Relaxed structures from a DFT study of Mo on Be's site in BeO (P63mc)

They can include metastable forms and reference structures, such as a clean host or a free molecule. Learned potentials proposed many of the starting structures, and made any amorphous part.

A periodic cell (Be51MoO52, charge -1, atomic moments summing to 0.9 μB), relaxed in r2SCAN:
104
Lattice="6.7271 6.991 0 -2.6908 9.3213 0 4.0363 2.3303 8.741" pbc="T T T"
Be 1.403 3.984 0.018
Be 5.307 6.127 0.024
Be -1.324 8.512 0.006
Be 3.93 8.511 0.024
Be 0.06 10.86 0.011
Be 2.739 10.872 0.005
Be 5.388 11.002 0.024
Be 1.332 13.154 0.006
Be 4.014 13.243 0.004
O 1.363 3.905 1.663
O 4.037 3.872 1.663
O 0.004 6.218 1.654
O 2.702 6.23 1.657
O 5.369 6.202 1.666
O -1.348 8.541 1.656
O 1.332 8.552 1.656
O 4.017 8.552 1.661
O 0.009 10.877 1.659
O 2.705 10.879 1.656
O 5.381 10.904 1.661
O 4.03 13.217 1.659
O 6.712 8.559 1.79
Be 2.688 3.104 2.194
Be 4.032 5.434 2.196
Be 1.352 5.451 2.187
Be -0.006 7.773 2.188
Be 2.682 7.778 2.193
Be 5.388 7.778 2.183
Be -1.367 10.111 2.177
Be 1.347 10.102 2.185
Be 4.049 10.103 2.188
Be 6.731 10.097 2.182
Be 2.693 12.431 2.195
Be 5.384 12.446 2.194
Be 4.033 14.771 2.187
O 2.688 3.108 3.837
O 4.034 5.439 3.838
O 1.348 5.451 3.829
O 0.002 7.77 3.837
O 2.688 7.78 3.835
O 8.079 7.761 3.844
O 1.35 10.099 3.825
O 4.043 10.102 3.834
O 6.725 10.121 3.849
O 2.694 12.43 3.837
O 5.388 12.439 3.836
O 4.04 14.764 3.827
O 5.368 7.769 3.85
Be 1.34 3.895 4.366
Be 4.032 3.887 4.39
Be 2.69 6.226 4.366
Be 5.388 6.223 4.367
Be 4.039 8.547 4.377
Be 1.343 8.552 4.372
Be 6.729 8.553 4.357
Be -0.002 10.868 4.362
Be 2.692 10.872 4.365
Be 5.382 10.885 4.375
Be 4.042 13.215 4.366
Be 6.735 13.211 4.377
Be 5.382 15.538 4.373
O 4.045 3.888 6.004
O 2.678 6.248 5.991
O 5.421 6.24 5.992
O 4.04 8.545 6.024
O 9.411 8.511 5.987
O 1.339 8.554 6.014
O 6.74 8.56 6.016
O 2.69 10.85 5.993
O 5.367 10.886 6.021
O 8.046 10.894 5.993
O 4.067 13.215 5.992
O 6.745 13.209 6.023
O 5.387 15.522 6.016
Be 4.052 5.545 6.562
Be 8.067 7.748 6.562
Be 2.682 7.792 6.561
Be 5.403 7.786 6.565
Be 9.33 10.042 6.563
Be 1.337 10.116 6.553
Be 4.032 10.095 6.565
Be 6.712 10.112 6.559
Be 2.749 12.4 6.55
Be 5.4 12.437 6.564
Be 8.109 12.423 6.555
Be 4.033 14.75 6.554
Be 6.733 14.758 6.556
O 4.079 5.96 8.127
O 8.967 9.81 8.127
O 3.029 12.244 8.13
O 6.725 5.415 8.206
O 8.025 7.651 8.212
O 2.638 7.864 8.21
O 5.45 7.859 8.21
O 4.042 10.051 8.209
O 6.633 10.131 8.207
O 5.47 12.442 8.213
O 8.144 12.414 8.216
O 6.738 14.747 8.212
O 8.046 17.105 8.205
Mo 3.936 3.933 8.316
Be 4.055 8.544 8.733
Be 6.752 8.578 8.735
Be 5.341 10.885 8.737

A periodic cell (Be51MoO52, charge -1, atomic moments summing to 2.6 μB), relaxed in r2SCAN:
104
Lattice="6.7271 6.991 0 -2.6908 9.3213 0 4.0363 2.3303 8.741" pbc="T T T"
Be 1.361 3.94 0.004
Be 5.319 6.186 0.006
Be 2.727 10.89 0.001
Be 5.354 10.973 0.005
Be 1.329 13.179 0.003
Be 4.003 13.249 0.002
O 1.357 3.901 1.664
O 4.032 3.878 1.665
O 0.001 6.21 1.652
O 2.7 6.229 1.658
O 5.365 6.211 1.664
O -1.341 8.539 1.653
O 1.333 8.552 1.653
O 4.023 8.557 1.655
O 0.012 10.875 1.66
O 2.702 10.887 1.661
O 5.378 10.896 1.658
O 4.023 13.22 1.662
O 6.731 8.549 1.848
Be 2.686 3.106 2.192
Be 1.35 5.448 2.18
Be 4.03 5.436 2.195
Be -0.001 7.767 2.182
Be 2.687 7.78 2.183
Be 5.385 7.776 2.193
Be -1.346 10.099 2.208
Be 1.351 10.101 2.181
Be 4.048 10.103 2.183
Be 6.733 10.101 2.19
Be 2.686 12.437 2.196
Be 5.38 12.44 2.184
Be 4.031 14.777 2.18
O 1.345 5.451 3.824
O 0.001 7.769 3.833
O 2.687 7.78 3.831
O 1.35 10.097 3.823
O 4.043 10.1 3.832
O 5.383 12.437 3.829
O 4.039 14.769 3.825
O 2.692 3.112 3.853
O 4.033 5.432 3.853
O 5.363 7.766 3.859
O 8.088 7.758 3.859
O 6.723 10.126 3.858
O 2.686 12.435 3.853
Be 1.335 3.901 4.368
Be 4.031 3.887 4.411
Be 2.682 6.228 4.362
Be 5.388 6.223 4.369
Be 1.342 8.549 4.368
Be 4.035 8.545 4.379
Be 6.728 8.555 4.36
Be 0.003 10.868 4.368
Be 2.693 10.863 4.356
Be 5.38 10.886 4.377
Be 4.047 13.22 4.355
Be 6.729 13.212 4.367
Be 5.384 15.536 4.376
O 2.668 6.245 5.985
O 5.418 6.236 5.995
O 4.038 8.537 6.025
O 9.413 8.516 5.992
O 1.335 8.554 6.01
O 6.737 8.562 6.018
O 2.694 10.837 5.98
O 5.364 10.887 6.023
O 8.045 10.903 5.992
O 4.072 13.218 5.979
O 6.734 13.217 6.01
O 5.384 15.528 6.017
O 4.038 3.886 6.097
Be 2.803 12.363 6.518
Be 8.081 12.441 6.548
Be 4.052 5.57 6.56
Be 2.674 7.79 6.568
Be 5.403 7.785 6.571
Be 8.064 7.753 6.566
Be 9.317 10.032 6.555
Be 1.337 10.108 6.552
Be 4.038 10.079 6.57
Be 6.71 10.115 6.566
Be 5.405 12.439 6.565
Be 4.037 14.753 6.554
Be 6.727 14.765 6.556
O 4.014 5.952 8.101
O 8.978 9.876 8.099
O 3.108 12.185 8.081
O 6.734 5.422 8.197
O 8.032 7.681 8.211
O 5.445 7.832 8.211
O 2.617 7.868 8.21
O 4.054 10.018 8.209
O 6.632 10.129 8.207
O 5.481 12.448 8.211
O 8.087 12.452 8.196
O 6.724 14.766 8.21
O 8.046 17.108 8.197
Mo 4.061 3.889 8.44
Be 4.049 8.52 8.731
Be 6.743 8.576 8.732
Be 2.725 10.816 8.736
Be 5.345 10.881 8.732
Be 7.988 10.877 8.74
Be 4.107 13.192 8.74

A periodic cell (Be51MoO52, charge -1, atomic moments summing to 4.3 μB), relaxed in r2SCAN:
104
Lattice="6.7271 6.991 0 -2.6908 9.3213 0 4.0363 2.3303 8.741" pbc="T T T"
Mo 0.011 1.556 0.076
O 0 6.216 1.647
O 2.695 6.226 1.65
O 1.338 8.55 1.647
O 4.025 13.225 1.649
O 1.343 3.9 1.663
O 4.027 3.875 1.651
O 5.36 6.218 1.663
O -1.335 8.547 1.657
O 4.026 8.547 1.658
O 0.011 10.867 1.663
O 2.708 10.883 1.651
O 5.387 10.899 1.659
O 6.722 8.553 2.132
Be 2.68 3.102 2.183
Be 4.027 5.432 2.182
Be 1.347 5.451 2.172
Be 0.001 7.768 2.179
Be 2.684 7.779 2.176
Be 1.357 10.099 2.173
Be 4.053 10.101 2.179
Be 2.688 12.435 2.18
Be 5.378 12.446 2.177
Be 4.032 14.782 2.173
Be 5.348 7.762 2.277
Be -1.322 10.085 2.274
Be 6.724 10.139 2.277
O 2.684 3.107 3.84
O 4.028 5.431 3.835
O 1.343 5.457 3.814
O 0.003 7.765 3.831
O 2.681 7.782 3.824
O 1.357 10.094 3.813
O 4.048 10.1 3.83
O 2.689 12.434 3.83
O 5.379 12.444 3.823
O 4.04 14.775 3.816
O 5.325 7.749 3.914
O 8.119 7.738 3.91
O 6.718 10.167 3.914
Be 2.678 6.232 4.344
Be 6.726 8.555 4.348
Be 2.696 10.863 4.342
Be 4.045 13.226 4.341
Be 1.339 3.916 4.375
Be 4.029 3.884 4.376
Be 5.382 6.212 4.373
Be 1.341 8.547 4.364
Be 4.018 8.548 4.397
Be 0.017 10.863 4.373
Be 5.369 10.901 4.397
Be 6.727 13.212 4.364
Be 5.391 15.527 4.391
O 4.037 3.889 6.039
O 2.663 6.245 5.963
O 5.419 6.225 5.984
O 1.337 8.548 6.008
O 4.03 8.545 6.035
O 9.427 8.522 5.984
O 6.736 8.562 6.02
O 2.687 10.84 5.96
O 5.358 10.892 6.035
O 8.051 10.914 5.986
O 4.067 13.227 5.959
O 6.727 13.216 6.008
O 5.387 15.527 6.026
Be 2.623 3.077 6.502
Be 4.036 5.524 6.493
Be 1.343 10.102 6.537
Be 2.762 12.391 6.481
Be 8.075 12.445 6.537
Be 4.041 14.756 6.541
Be 2.679 7.781 6.562
Be 5.397 7.778 6.559
Be 8.071 7.765 6.555
Be 4.028 10.095 6.57
Be 6.717 10.115 6.559
Be 5.388 12.443 6.563
Be 6.728 14.762 6.555
O 4.033 5.851 8.019
O 9.064 9.903 8.027
O 3.048 12.226 8.006
O 6.728 5.422 8.186
O 8.039 7.698 8.207
O 2.639 7.839 8.208
O 5.427 7.819 8.208
O 4.052 10.039 8.211
O 6.661 10.121 8.206
O 5.464 12.446 8.21
O 8.089 12.447 8.184
O 6.728 14.764 8.205
O 8.057 17.103 8.184
Be 5.39 6.257 8.719
Be 4.045 8.532 8.728
Be 9.37 8.526 8.721
Be 6.737 8.568 8.727
Be 2.718 10.854 8.718
Be 5.36 10.881 8.728
Be 8.031 10.871 8.718
Be 4.077 13.185 8.722
Be 6.762 13.214 8.735
Be 9.417 13.263 8.721
Be 5.365 15.511 8.733
Be 8.053 15.57 8.734

A periodic cell (Be51MoO52, charge +1, atomic moments summing to 0.9 μB), relaxed in r2SCAN:
104
Lattice="6.7271 6.991 0 -2.6908 9.3213 0 4.0363 2.3303 8.741" pbc="T T T"
Be 1.407 3.98 0.026
Be 5.293 6.091 0.031
Be 0.011 6.211 0.003
Be 2.684 6.225 0.005
Be -1.284 8.464 0.024
Be 1.326 8.54 0.004
Be 3.892 8.55 0.027
Be 0.125 10.865 0.028
Be 2.727 10.884 0.01
Be 5.355 10.983 0.024
Be 1.334 13.17 0.01
Be 4.021 13.229 0.01
O -1.342 8.543 1.649
O 4.029 8.546 1.649
O 5.386 10.886 1.649
O 1.352 3.885 1.657
O 4.033 3.875 1.663
O 0.002 6.214 1.651
O 2.694 6.217 1.658
O 5.367 6.21 1.655
O 1.341 8.546 1.652
O 0.007 10.873 1.658
O 2.703 10.879 1.657
O 4.031 13.214 1.656
O 6.724 8.543 1.8
Be 2.693 3.104 2.2
Be 1.344 5.446 2.191
Be 4.023 5.428 2.202
Be 0.006 7.764 2.197
Be 2.68 7.768 2.196
Be 5.358 7.759 2.234
Be -1.334 10.084 2.221
Be 1.357 10.092 2.191
Be 4.043 10.103 2.194
Be 6.723 10.116 2.22
Be 2.692 12.43 2.195
Be 5.385 12.441 2.193
Be 4.037 14.762 2.191
O 1.345 5.444 3.829
O 0.002 7.767 3.838
O 2.688 7.772 3.835
O 1.349 10.094 3.828
O 4.041 10.096 3.833
O 5.385 12.432 3.832
O 4.04 14.763 3.827
O 2.694 3.108 3.86
O 4.035 5.427 3.859
O 5.369 7.763 3.856
O 8.08 7.757 3.853
O 6.723 10.111 3.852
O 2.685 12.432 3.857
Be 1.329 3.9 4.357
Be 4.036 3.881 4.366
Be 2.679 6.225 4.358
Be 5.395 6.216 4.365
Be 1.343 8.545 4.371
Be 4.031 8.545 4.378
Be 6.728 8.547 4.369
Be 0.003 10.854 4.356
Be 2.693 10.86 4.354
Be 5.376 10.882 4.374
Be 4.051 13.214 4.353
Be 6.729 13.209 4.37
Be 5.385 15.528 4.376
O 2.677 6.238 6
O 5.408 6.228 6
O 4.037 8.54 6.024
O 9.405 8.516 5.995
O 1.339 8.556 6.023
O 6.732 8.552 6.021
O 2.693 10.85 5.998
O 5.369 10.88 6.022
O 8.043 10.889 5.996
O 4.067 13.211 5.993
O 6.742 13.21 6.022
O 5.38 15.522 6.024
O 4.032 3.881 6.143
Be 9.301 10.033 6.447
Be 4.039 5.563 6.49
Be 8.054 7.739 6.549
Be 1.339 10.103 6.544
Be 6.699 10.101 6.548
Be 2.801 12.366 6.484
Be 8.08 12.436 6.544
Be 4.043 14.751 6.546
Be 2.678 7.795 6.553
Be 5.394 7.784 6.552
Be 4.042 10.081 6.552
Be 5.412 12.431 6.551
Be 6.73 14.76 6.555
O 4.062 5.751 8.132
O 9.099 9.917 8.12
O 2.979 12.293 8.129
O 6.712 5.408 8.214
O 8.028 7.698 8.21
O 2.659 7.829 8.209
O 5.409 7.808 8.207
O 4.051 10.059 8.205
O 6.664 10.101 8.205
O 5.46 12.43 8.21
O 8.121 12.415 8.212
O 6.733 14.761 8.214
O 8.056 17.139 8.214
Mo 3.975 3.844 8.46

A periodic cell (Be51MoO52, charge +1, atomic moments summing to 2.7 μB), relaxed in r2SCAN:
104
Lattice="6.7271 6.991 0 -2.6908 9.3213 0 4.0363 2.3303 8.741" pbc="T T T"
Be 1.429 3.984 0.019
Be 5.284 6.082 0.023
Be 0.017 6.222 0.001
Be 2.692 6.227 0.001
Be -1.301 8.476 0.014
Be 1.317 8.547 0.004
Be 3.888 8.519 0.017
Be 0.105 10.874 0.018
Be 2.734 10.876 0.007
Be 5.37 11.001 0.014
Be 1.34 13.156 0.009
Be 4.023 13.228 0.007
O -1.346 8.547 1.647
O 4.029 8.543 1.646
O 5.394 10.886 1.645
O 1.36 3.891 1.662
O 4.037 3.869 1.669
O 0.004 6.217 1.651
O 2.699 6.218 1.659
O 5.366 6.202 1.658
O 1.34 8.547 1.653
O 0.008 10.873 1.66
O 2.709 10.876 1.656
O 4.033 13.212 1.657
O 6.711 8.544 1.78
Be 2.695 3.102 2.199
Be 4.024 5.423 2.2
Be 1.349 5.451 2.191
Be 5.346 7.747 2.234
Be 0.005 7.766 2.193
Be 2.679 7.767 2.195
Be -1.323 10.082 2.22
Be 1.359 10.092 2.189
Be 4.046 10.101 2.19
Be 6.733 10.134 2.225
Be 2.695 12.427 2.194
Be 5.388 12.444 2.191
Be 4.037 14.76 2.189
O 1.347 5.444 3.832
O 0.002 7.766 3.836
O 2.69 7.772 3.834
O 8.077 7.758 3.845
O 1.351 10.094 3.827
O 4.042 10.097 3.831
O 6.724 10.111 3.849
O 5.385 12.432 3.831
O 4.041 14.761 3.826
O 2.696 3.108 3.866
O 4.035 5.422 3.866
O 5.37 7.762 3.852
O 2.682 12.433 3.864
Be 1.33 3.9 4.36
Be 4.031 3.879 4.353
Be 2.68 6.226 4.36
Be 5.399 6.216 4.363
Be 1.343 8.544 4.368
Be 4.033 8.545 4.377
Be 6.729 8.547 4.37
Be 0.003 10.851 4.356
Be 2.693 10.86 4.357
Be 5.374 10.883 4.374
Be 4.052 13.214 4.356
Be 6.73 13.209 4.37
Be 5.386 15.526 4.374
O 2.683 6.242 6.003
O 5.417 6.233 5.995
O 4.04 8.544 6.022
O 9.404 8.504 5.989
O 1.341 8.553 6.018
O 6.736 8.553 6.019
O 2.69 10.856 6.001
O 5.366 10.882 6.019
O 8.038 10.888 5.995
O 4.063 13.211 5.995
O 6.745 13.206 6.022
O 5.385 15.517 6.018
O 4.014 3.883 6.213
Be 4.055 5.586 6.492
Be 9.265 10.003 6.476
Be 1.337 10.096 6.543
Be 2.804 12.372 6.495
Be 8.083 12.434 6.541
Be 4.051 14.753 6.549
Be 8.054 7.729 6.554
Be 2.681 7.801 6.551
Be 5.4 7.792 6.556
Be 4.04 10.086 6.554
Be 6.691 10.103 6.551
Be 5.412 12.432 6.554
Be 6.734 14.756 6.553
O 4.103 5.803 8.127
O 9.037 9.849 8.114
O 2.962 12.315 8.138
O 6.728 5.412 8.209
O 8.021 7.666 8.21
O 2.664 7.837 8.204
O 5.418 7.826 8.207
O 4.04 10.072 8.203
O 6.641 10.107 8.203
O 5.458 12.434 8.211
O 8.145 12.402 8.21
O 6.742 14.749 8.212
O 8.053 17.124 8.207
Mo 3.937 3.876 8.492

A periodic cell (Be51MoO52, charge +3, atomic moments summing to 0.9 μB), relaxed in r2SCAN:
104
Lattice="6.7271 6.991 0 -2.6908 9.3213 0 4.0363 2.3303 8.741" pbc="T T T"
Be 0.011 6.216 0.011
Be 2.694 6.237 0.01
Be 1.328 8.532 0.009
Be 3.875 8.579 0.048
Be 0.158 10.89 0.046
Be 2.7 10.883 0.009
Be 1.354 13.184 0.01
Be 4.013 13.217 0.009
Be 1.49 4.026 0.062
Be 5.329 6.061 0.05
Be -1.307 8.39 0.051
Be 5.25 11.03 0.063
O 4.032 8.549 1.648
O 1.353 3.893 1.662
O 4.03 3.876 1.672
O 0.001 6.211 1.655
O 2.694 6.219 1.661
O 5.371 6.208 1.66
O -1.345 8.538 1.655
O 1.342 8.542 1.652
O 6.723 8.538 1.653
O 0.005 10.869 1.652
O 2.699 10.871 1.652
O 5.378 10.889 1.658
O 4.03 13.212 1.656
Be 2.69 3.097 2.197
Be 4.018 5.436 2.186
Be 1.345 5.468 2.204
Be 5.3 7.73 2.236
Be 0.015 7.755 2.205
Be 2.671 7.769 2.201
Be -1.272 10.048 2.234
Be 1.367 10.08 2.198
Be 4.03 10.104 2.214
Be 2.704 12.418 2.175
Be 5.38 12.459 2.208
Be 4.038 14.75 2.205
Be 6.723 10.208 2.251
O 1.34 5.443 3.834
O 0.002 7.766 3.839
O 2.689 7.77 3.834
O 5.382 7.767 3.834
O 8.073 7.762 3.833
O 1.345 10.091 3.829
O 4.035 10.094 3.838
O 6.725 10.102 3.836
O 5.382 12.431 3.838
O 4.042 14.757 3.832
O 2.695 3.107 3.858
O 4.035 5.426 3.87
O 2.687 12.427 3.853
Be 4.04 3.871 4.177
Be 2.658 6.236 4.344
Be 5.416 6.223 4.346
Be 1.329 3.904 4.359
Be 1.34 8.541 4.374
Be 4.029 8.546 4.377
Be 6.73 8.546 4.375
Be 0.006 10.846 4.356
Be 2.688 10.846 4.353
Be 5.366 10.882 4.378
Be 4.057 13.213 4.355
Be 6.721 13.212 4.377
Be 5.389 15.522 4.377
O 2.676 6.231 6.005
O 5.402 6.225 6.003
O 1.339 8.547 6.025
O 4.041 8.534 6.021
O 6.732 8.548 6.018
O 9.407 8.521 6.004
O 2.69 10.851 6.005
O 5.373 10.874 6.02
O 8.054 10.883 6.006
O 4.054 13.207 6.009
O 6.735 13.205 6.028
O 5.378 15.526 6.026
O 4.033 3.891 6.287
Be 4.037 5.541 6.281
Be 2.578 3.039 6.407
Be 2.799 12.359 6.41
Be 8.053 7.74 6.549
Be 2.681 7.799 6.548
Be 1.339 10.081 6.539
Be 4.048 10.075 6.547
Be 6.698 10.096 6.545
Be 5.411 12.421 6.545
Be 8.062 12.438 6.536
Be 4.053 14.756 6.538
Be 5.392 7.793 6.55
Be 6.727 14.757 6.552
O 6.702 5.41 8.22
O 4.043 5.698 8.225
O 8.046 7.727 8.216
O 2.665 7.818 8.21
O 5.405 7.802 8.21
O 9.237 9.969 8.167
O 4.045 10.072 8.204
O 6.697 10.101 8.203
O 2.866 12.304 8.165
O 5.426 12.421 8.208
O 8.116 12.416 8.215
O 6.725 14.754 8.217
O 8.06 17.11 8.216
Mo 4.031 3.958 8.481

A periodic cell (Be51MoO52, charge -3, atomic moments summing to 0.8 μB), relaxed in r2SCAN:
104
Lattice="6.7271 6.991 0 -2.6908 9.3213 0 4.0363 2.3303 8.741" pbc="T T T"
Be 5.734 6.517 0.173
Be -1.626 8.828 0.163
Mo 0.034 1.549 0.339
O 4.018 3.833 1.64
O 1.35 3.863 1.633
O 0.022 6.161 1.645
O 2.694 6.191 1.642
O 1.347 8.51 1.646
O 0.048 10.838 1.643
O 2.707 10.854 1.642
O 5.335 6.095 1.749
O 3.977 8.531 1.674
O 5.361 10.912 1.677
O 4.021 13.178 1.651
O -1.289 8.382 1.761
Be 1.362 5.415 2.149
Be 5.37 7.722 2.11
Be -1.362 9.997 2.097
Be 2.682 3.052 2.16
Be 4.011 5.38 2.173
Be 0.037 7.699 2.189
Be 2.682 7.744 2.172
Be 1.361 10.058 2.161
Be 4.05 10.072 2.18
Be 2.683 12.402 2.161
Be 5.375 12.437 2.173
Be 4.035 14.716 2.215
O 6.718 8.631 2.325
Be 6.697 10.187 2.284
O 2.681 3.073 3.819
O 1.359 5.436 3.804
O 4.01 5.389 3.837
O 2.683 7.752 3.829
O 1.371 10.061 3.806
O 4.055 10.081 3.831
O 2.692 12.402 3.815
O 5.383 12.441 3.826
O 4.038 14.735 3.846
O 0.036 7.721 3.854
O 5.298 7.702 3.904
O 8.148 7.68 3.894
O 6.72 10.231 3.937
Be 6.73 8.526 4.167
Be 2.687 6.207 4.345
Be 2.7 10.832 4.343
Be 4.048 13.203 4.343
Be 1.351 3.904 4.374
Be 4.029 3.853 4.353
Be 5.375 6.192 4.359
Be 1.355 8.519 4.373
Be 4.034 8.517 4.387
Be 0.008 10.817 4.354
Be 5.369 10.897 4.41
Be 6.742 13.185 4.369
Be 5.407 15.502 4.382
O 2.691 10.823 5.948
O 4.081 13.208 5.943
O 4.053 3.873 5.983
O 2.674 6.223 5.962
O 5.423 6.202 5.978
O 1.35 8.528 6.014
O 4.03 8.529 6.027
O 6.741 8.553 5.979
O 5.367 10.883 6.034
O 8.075 10.902 5.973
O 6.738 13.191 6.01
O 5.403 15.501 6.019
O 6.753 17.828 5.965
Be 2.674 3.07 6.465
Be 4.051 5.475 6.487
Be 5.418 7.777 6.529
Be 6.741 10.084 6.543
Be 2.749 12.383 6.452
Be 8.088 12.423 6.542
Be 4.053 14.74 6.53
Be 2.696 7.762 6.572
Be 8.074 7.767 6.57
Be 1.349 10.094 6.568
Be 4.029 10.089 6.611
Be 5.39 12.419 6.565
Be 6.736 14.749 6.559
O 3.005 12.28 7.937
O 4.05 5.766 8.002
O 9.201 9.988 7.967
O 6.739 5.404 8.168
O 7.993 7.687 8.163
O 2.664 7.802 8.209
O 5.421 7.792 8.186
O 4.125 10.027 8.19
O 6.732 10.106 8.191
O 5.46 12.423 8.2
O 8.087 12.448 8.173
O 6.734 14.747 8.202
O 8.077 17.058 8.18
Be 5.397 6.241 8.662
Be 6.774 8.541 8.691
Be 4.052 8.554 8.709
Be 5.381 10.834 8.709
Be 8.148 10.873 8.721
Be 4.051 13.162 8.684
Be 6.758 13.196 8.726
Be 9.447 13.188 8.723
Be 5.376 15.545 8.704
Be 8.072 15.564 8.729

A periodic cell (Be51MoO52, charge -3, atomic moments summing to 0.8 μB), relaxed in r2SCAN:
104
Lattice="6.7271 6.991 0 -2.6908 9.3213 0 4.0363 2.3303 8.741" pbc="T T T"
Be 1.332 3.852 -0.001
Be 3.901 8.542 0.022
Be -1.567 8.679 0.013
Be 2.72 10.875 0.015
Be 5.35 10.95 0.002
Be 3.995 13.193 0.011
Be 5.795 6.508 0.094
O 1.351 3.883 1.679
O 4.031 3.873 1.663
O 0.006 6.18 1.665
O 2.695 6.214 1.664
O 5.382 6.211 1.714
O -1.316 8.449 1.708
O 1.329 8.528 1.662
O 3.99 8.551 1.677
Be -1.461 10.1 1.704
O 0.053 10.867 1.659
O 2.701 10.87 1.677
O 5.367 10.893 1.663
O 4.016 13.192 1.677
O 6.624 8.611 1.91
Be 2.683 3.077 2.191
Be 1.355 5.426 2.178
Be 4.047 5.433 2.16
Be -0.003 7.744 2.191
Be 2.672 7.761 2.185
Be 5.358 7.771 2.228
Be 1.33 10.076 2.19
Be 4.042 10.091 2.193
Be 6.718 10.115 2.228
Be 2.676 12.424 2.192
Be 5.377 12.43 2.182
Be 4.043 14.767 2.203
O 1.347 5.436 3.832
O 4.03 5.421 3.849
O 0.007 7.744 3.849
O 2.683 7.762 3.837
O 1.34 10.074 3.829
O 4.044 10.086 3.837
O 2.685 12.416 3.844
O 5.387 12.423 3.826
O 4.034 14.758 3.838
O 2.692 3.102 3.855
O 5.341 7.755 3.891
O 8.068 7.76 3.947
O 6.72 10.137 3.89
Be 2.679 10.837 4.349
Be 4.056 13.219 4.339
Be 1.344 3.883 4.392
Be 4.03 3.874 4.401
Be 2.683 6.209 4.363
Be 5.384 6.211 4.377
Be 1.332 8.53 4.375
Be 4.028 8.531 4.4
Be 6.745 8.532 4.364
Be -0.038 10.846 4.38
Be 5.376 10.876 4.398
Be 6.73 13.199 4.378
Be 5.385 15.565 4.367
O 2.683 10.804 5.947
O 4.098 13.228 5.929
O 2.662 6.221 5.983
O 5.411 6.222 6.003
O 1.332 8.52 6.003
O 4.022 8.52 6.036
O 9.418 8.528 6.023
O 6.709 8.563 6.035
O 5.356 10.881 6.031
O 8.054 10.891 6.011
O 6.735 13.194 6.019
O 5.394 15.513 6.021
O 4.074 3.892 6.059
Be 2.812 12.347 6.445
Be 4.05 14.749 6.547
Be 4.041 5.516 6.56
Be 2.669 7.768 6.578
Be 5.393 7.769 6.593
Be 8.063 7.757 6.603
Be 9.377 10.037 6.64
Be 1.323 10.088 6.571
Be 4.016 10.074 6.61
Be 6.708 10.097 6.581
Be 5.391 12.427 6.584
Be 8.08 12.417 6.565
Be 6.719 14.751 6.565
O 3.241 12.179 7.906
O 3.973 5.875 8.084
O 6.758 5.419 8.178
O 7.958 7.672 8.176
O 2.621 7.815 8.218
O 5.405 7.785 8.227
O 4.066 9.991 8.204
O 8.972 9.968 8.154
O 6.616 10.108 8.217
O 5.511 12.428 8.222
O 8.082 12.441 8.216
O 6.714 14.729 8.216
O 8.036 16.944 8.162
Mo 4.213 3.77 8.506
Be 4.035 8.525 8.735
Be 6.75 8.531 8.715
Be 5.307 10.854 8.727
Be 4.079 13.205 8.726
Be 5.37 15.549 8.72

A periodic cell (Be51MoO52, charge -4, atomic moments summing to 1.8 μB), relaxed in r2SCAN:
104
Lattice="6.7271 6.991 0 -2.6908 9.3213 0 4.0363 2.3303 8.741" pbc="T T T"
Be 5.311 6.136 0.027
Be 3.976 8.557 0.025
Be 5.314 10.75 0.04
Be -0.038 10.864 0.014
Be 2.615 10.885 0.022
Be 1.379 13.175 0.019
Be 0.025 3.153 1.611
O -1.341 8.547 1.638
O 4.043 13.222 1.634
O 4.062 3.89 1.688
O 1.431 3.981 1.747
O -0.005 6.214 1.66
O 2.695 6.248 1.657
O 5.368 6.202 1.671
O 1.312 8.552 1.662
O 3.98 8.572 1.681
O -0.027 10.86 1.686
O 2.638 10.883 1.676
O 5.262 10.959 1.744
O 6.693 8.508 1.919
Be 2.663 3.113 2.191
Be 4.031 5.445 2.191
Be 1.352 5.457 2.213
Be -0.017 7.767 2.191
Be 2.67 7.788 2.185
Be 5.352 7.808 2.21
Be -1.384 10.114 2.242
Be 1.306 10.107 2.2
Be 4.016 10.119 2.221
Be 2.705 12.431 2.174
Be 5.374 12.441 2.22
Be 4.045 14.77 2.157
O 2.668 3.09 3.814
O 4.043 5.456 3.817
O 0.006 7.774 3.835
O 2.672 7.791 3.829
O 5.313 7.829 3.802
O 1.333 10.098 3.844
O 2.729 12.416 3.784
O 4.078 14.744 3.754
O 1.342 5.474 3.85
O 8.078 7.762 3.89
O 4.014 10.106 3.862
O 5.392 12.458 3.86
O 6.711 10.138 3.984
Be 4.037 3.856 4.272
Be 2.692 6.23 4.349
Be 5.452 6.285 4.296
Be 1.307 3.884 4.371
Be 1.334 8.549 4.392
Be 4.027 8.555 4.381
Be 6.713 8.603 4.368
Be -0.016 10.891 4.424
Be 2.686 10.872 4.367
Be 5.402 10.881 4.38
Be 4.047 13.237 4.361
Be 6.73 13.22 4.404
Be 5.368 15.549 4.447
O 5.822 6.528 5.706
O 4.049 3.718 5.788
O 2.643 6.254 5.944
O 1.39 8.536 6.03
O 4.058 8.539 6.021
O 9.431 8.537 6.041
O 2.696 10.821 5.984
O 8.044 10.923 6.027
O 4.027 13.225 5.971
O 6.715 13.218 6.037
O 5.524 15.566 6.023
O 6.787 8.652 6.066
O 5.34 10.91 6.056
Be 5.47 7.781 6.511
Be 2.702 12.401 6.486
Be 3.627 5.152 6.563
Be 2.73 7.741 6.564
Be 8.089 7.752 6.56
Be 1.334 10.102 6.551
Be 4.034 10.082 6.568
Be 6.724 10.145 6.572
Be 8.088 12.419 6.627
Be 5.348 12.468 6.574
Be 6.736 14.769 6.57
Be 2.673 3.223 6.677
Be 6.377 5.408 6.656
O 4.909 5.385 7.28
O 2.927 12.226 8.066
O 2.688 7.728 8.2
O 5.394 7.743 8.198
O 8.032 7.677 8.233
O 9.055 9.847 8.23
O 4.028 10.006 8.217
O 6.629 10.099 8.232
O 5.373 12.416 8.226
O 7.887 12.45 8.241
O 6.767 14.76 8.232
O 8.063 17.07 8.209
O 4.21 14.707 8.287
Mo 3.941 4.235 8.544
Be 5.362 6.079 8.669
Be 4.051 8.455 8.73
Be 6.708 8.524 8.723
Be 2.708 10.838 8.718
Be 5.334 10.866 8.732
Be 8.1 15.509 8.732
